Relaxed structures: BiSb3Se6

One point defect at a time was put into BiSb3Se6: Sb vacancy (site 1 of 3); Sb vacancy (site 2 of 3); Bi-on-Sb antisite (site 3 of 3). The perfect cell has 30 atoms. Its lattice was held, and the atoms relaxed.

BiSb3Se6 (Cm), relaxed in r2SCAN+D3(BJ) (VASP):
{"group": "Cm", "cell": {"a": 7.019, "b": 4.053, "c": 19.472, "beta": 96.9}, "sites": [["Bi", "2a", 0.3007, 0.5, 0.4024], ["Sb", "2a", 0.1984, 0.5, 0.0951], ["Sb", "2a", 0.2, 0, 0.6006], ["Sb", "2a", 0.3011, 0, 0.9027], ["Se", "2a", 0.0013, 0.5, 0.5043], ["Se", "2a", 0.1063, 0, 0.3194], ["Se", "2a", 0.1079, 0.5, 0.8235], ["Se", "2a", 0.3916, 0, 0.1741], ["Se", "2a", 0.3931, 0.5, 0.6793], ["Se", "2a", 0.4997, 0.5, 0.9988]]}

A neutral Sb vacancy (site 1 of 3) in BiSb3Se6 (Cm), 30-atom cell, relaxed in r2SCAN+D3(BJ) (VASP):
29
Lattice="-6.0788 -3.5096 0 -6.0788 3.5096 0 2.0263 -1.1699 -19.3309" pbc="T T T"
Se -6.156 -1.186 -19.282
Se -2.051 -1.095 -19.282
Se -4.008 2.314 -19.279
Sb -4.113 -0.008 -17.586
Sb 0.017 -0.01 -17.594
Sb -8.128 0.057 -17.586
Se -2.032 1.173 -16.125
Se -4.087 -2.343 -16.003
Se -6.093 1.201 -16.003
Se -6.064 -1.18 -13.194
Se -2.01 -1.178 -13.194
Se -4.029 2.326 -13.199
Bi -8.089 -0.013 -11.585
Bi -4.033 -0.008 -11.585
Bi 0.019 -0.011 -11.588
Se -4.034 -2.33 -9.601
Se -6.078 1.149 -9.601
Se -1.991 1.149 -9.615
Sb -6.06 -1.179 -7.732
Sb -2.009 -1.181 -7.732
Sb -4.037 2.331 -7.733
Se -8.114 -0.022 -6.208
Se -4.038 0.018 -6.208
Se 0.046 -0.027 -6.204
Se -4.072 -2.094 -3.206
Se -6.301 1.064 -3.206
Se -1.834 1.059 -3.22
Sb -6.1 -1.16 -1.843
Sb -2.046 -1.156 -1.843

A neutral Sb vacancy (site 1 of 3) in BiSb3Se6 (Cm), 30-atom cell, relaxed in PBE+D3(BJ) (VASP):
29
Lattice="-6.0816 -3.5112 0 -6.0816 3.5112 0 2.0272 -1.1704 -18.7608" pbc="T T T"
Se -6.152 -1.184 -18.736
Se -2.051 -1.103 -18.736
Se -4.007 2.313 -18.736
Sb -4.111 -0.01 -17.026
Sb 0.017 -0.01 -17.035
Sb -8.128 0.054 -17.026
Se -2.034 1.175 -15.525
Se -4.08 -2.344 -15.427
Se -6.091 1.194 -15.427
Se -6.067 -1.182 -12.926
Se -2.01 -1.177 -12.926
Se -4.031 2.327 -12.932
Bi -8.097 -0.011 -11.292
Bi -4.039 -0.005 -11.292
Bi 0.018 -0.01 -11.292
Se -4.036 -2.323 -9.305
Se -6.088 1.146 -9.305
Se -1.987 1.147 -9.324
Sb -4.039 2.332 -7.46
Sb -6.066 -1.179 -7.441
Sb -2.012 -1.179 -7.441
Se -8.125 -0.024 -5.901
Se -4.042 0.026 -5.901
Se 0.056 -0.032 -5.899
Se -4.077 -2.184 -3.212
Se -6.229 1.112 -3.212
Se -1.909 1.102 -3.245
Sb -6.112 -1.162 -1.854
Sb -2.049 -1.148 -1.854

A neutral Sb vacancy (site 2 of 3) in BiSb3Se6 (Cm), 30-atom cell, relaxed in r2SCAN+D3(BJ) (VASP):
29
Lattice="-6.0788 -3.5096 0 -6.0788 3.5096 0 2.0263 -1.1699 -19.3309" pbc="T T T"
Sb -8.105 0.001 -17.547
Sb -0.001 0 -17.547
Se -4.053 -2.584 -16.18
Se -7.894 -2.217 -16.18
Se -6.301 1.298 -16.169
Se -6.061 -1.162 -13.139
Se -2.047 -1.158 -13.14
Se -4.05 2.32 -13.139
Bi -6.078 -3.507 -11.544
Bi -8.107 -0.002 -11.544
Bi -4.05 -0.002 -11.513
Se -8.097 -2.335 -9.55
Se -4.053 -2.35 -9.55
Se -6.092 1.178 -9.53
Sb -6.079 -1.167 -7.68
Sb -2.026 -1.17 -7.68
Sb -4.055 2.338 -7.68
Se -8.101 0.002 -6.151
Se -4.064 0.007 -6.15
Se 0 -0.005 -6.151
Se -4.034 -2.327 -3.387
Se -2.028 1.147 -3.387
Se -6.088 1.175 -3.267
Sb -10.09 -1.151 -1.802
Sb -6.074 -1.215 -1.802
Sb -2.06 -1.15 -1.795
Se -8.046 0.025 -0.104
Se -4.114 0.035 -0.109
Se -6.071 3.446 -0.104

A neutral Sb vacancy (site 2 of 3) in BiSb3Se6 (Cm), 30-atom cell, relaxed in PBE+D3(BJ) (VASP):
29
Lattice="-6.0816 -3.5112 0 -6.0816 3.5112 0 2.0272 -1.1704 -18.7608" pbc="T T T"
Sb -8.095 -0.002 -16.964
Sb 0.009 -0.011 -16.964
Se -4.045 -2.503 -15.603
Se -7.964 -2.268 -15.603
Se -6.229 1.256 -15.57
Se -6.059 -1.158 -12.884
Se -2.06 -1.151 -12.885
Se -4.054 2.315 -12.884
Bi -8.112 0.002 -11.268
Bi -0.003 0.002 -11.268
Bi -4.057 0.002 -11.224
Se -4.06 -2.355 -9.269
Se -8.099 -2.329 -9.269
Se -6.105 1.184 -9.247
Sb -6.084 -1.167 -7.409
Sb -2.032 -1.168 -7.41
Sb -4.058 2.342 -7.409
Se -8.109 0.007 -5.859
Se -4.072 0.01 -5.858
Se -0.006 -0.004 -5.859
Se -4.04 -2.333 -3.386
Se -2.027 1.154 -3.386
Se -6.084 1.172 -3.287
Sb -10.092 -1.153 -1.786
Sb -6.074 -1.217 -1.786
Sb -2.059 -1.152 -1.78
Se -8.051 0.021 -0.073
Se -4.11 0.032 -0.075
Se -6.071 3.451 -0.073

A neutral Bi-on-Sb antisite (site 3 of 3) in BiSb3Se6 (Cm), 30-atom cell, relaxed in r2SCAN+D3(BJ) (VASP):
30
Lattice="-6.0788 -3.5096 0 -6.0788 3.5096 0 2.0263 -1.1699 -19.3309" pbc="T T T"
Sb -8.106 0 -17.487
Sb -4.052 0.001 -17.487
Sb 0 0 -17.487
Se -4.052 -2.34 -15.961
Se -6.078 1.17 -15.961
Se -2.026 1.17 -15.959
Se -6.079 -1.169 -13.178
Se -2.027 -1.17 -13.178
Se -4.054 2.34 -13.186
Bi -8.111 -0.003 -11.58
Bi -4.053 0.007 -11.58
Bi 0.006 -0.003 -11.58
Se -4.052 -2.341 -9.614
Se -6.078 1.17 -9.614
Se -2.027 1.17 -9.613
Bi -4.053 2.34 -7.753
Sb -6.079 -1.17 -7.699
Sb -2.027 -1.169 -7.699
Se -4.052 -0.09 -6.172
Se -8.027 0.044 -6.172
Se -0.077 0.044 -6.172
Se -4.053 -2.351 -3.397
Se -6.069 1.176 -3.397
Se -2.037 1.176 -3.397
Sb -6.079 -1.169 -1.868
Sb -2.026 -1.17 -1.868
Sb -4.052 2.339 -1.867
Se -8.099 0.003 -0.014
Se -4.052 -0.007 -0.014
Se -0.006 0.003 -0.013

A neutral Bi-on-Sb antisite (site 3 of 3) in BiSb3Se6 (Cm), 30-atom cell, relaxed in PBE+D3(BJ) (VASP):
30
Lattice="-6.0816 -3.5112 0 -6.0816 3.5112 0 2.0272 -1.1704 -18.7608" pbc="T T T"
Sb -8.109 0 -16.929
Sb -4.054 0 -16.929
Sb -0.001 0 -16.93
Se -4.053 -2.341 -15.385
Se -6.081 1.169 -15.385
Se -2.025 1.169 -15.383
Se -6.083 -1.169 -12.906
Se -2.029 -1.17 -12.906
Se -4.057 2.342 -12.913
Bi -8.115 -0.003 -11.285
Bi -4.055 0.007 -11.285
Bi 0.005 -0.003 -11.284
Se -4.055 -2.332 -9.328
Se -6.089 1.166 -9.328
Se -2.02 1.166 -9.328
Bi -4.055 2.341 -7.453
Sb -6.082 -1.17 -7.442
Sb -2.028 -1.17 -7.442
Se -4.053 -0.084 -5.882
Se -8.035 0.041 -5.882
Se -0.072 0.042 -5.882
Se -4.055 -2.356 -3.398
Se -6.069 1.179 -3.398
Se -2.04 1.178 -3.398
Sb -6.081 -1.171 -1.856
Sb -2.026 -1.171 -1.856
Sb -4.054 2.34 -1.845
Se -8.102 0.003 -0.011
Se -4.054 -0.007 -0.011
Se -0.006 0.003 -0.012
